SMoO6 (P4/mmm)

This crystal was built from WMoO6 (P4/mmm; itself made from WO3 by substitution) by replacing W by Cr, then replacing Cr by S.

The geometry is from PBE (Quantum ESPRESSO, 90 Ry cutoff) under symmetry constraints. Single-point runs followed with r2SCAN (VASP). Values from the machine-learned potential MACE-MPA-0 follow a separate relaxation.

Computing times, on virtual CPUs of a shared server
Method | k-points | One run
PBE (Quantum ESPRESSO) | 7×7×10 | 1.9 min on 6 CPUs
r2SCAN (VASP) | 7×7×10 | not given
MACE-MPA-0 | n/a | under 1 s on 1 CPU
One run is the wall time to compute the 8-atom cell from scratch, at fixed geometry with those k-points, plus any analysis of its bands, orbitals and charges, which differs between methods.

A machine-learned potential finds that this structure, once disturbed, distorts and gains at least 563 meV per atom. The density of states is a broadened average over interpolated bands, and can be 20% or more from the value at the Fermi level itself. The orbitals' densities at the program's own Fermi level add up to more than the PBE density of states. Two such values in three are over 10% too low, and some by half. The formation energy's elemental references include the S8 molecule.

The crystal is tetragonal, P4/mmm (No. 123), with a = 4.971 Å, c = 3.698 Å. Its sites are O 1b (0, 0, 1/2), 4j (0.271, 0.271, 0), 1d (1/2, 1/2, 1/2); Mo 1a (0, 0, 0); S 1c (1/2, 1/2, 0).

At 0 K, MACE-MPA-0 finds it unstable, with imaginary vibration at the zone centre (down to 566i cm⁻¹).

Property | Method and value
Formation energy (eV/atom) | PBE gives −0.877
Volume per atom (Å³) | PBE gives 11.42, MACE-MPA-0 gives 11.86
Bulk modulus (GPa) | MACE-MPA-0 gives 186
Density of states at E_F (states/eV per atom) | PBE gives 0.18, r2SCAN gives 0.11

It has no band gap in PBE, and the states at the Fermi level are mainly O p.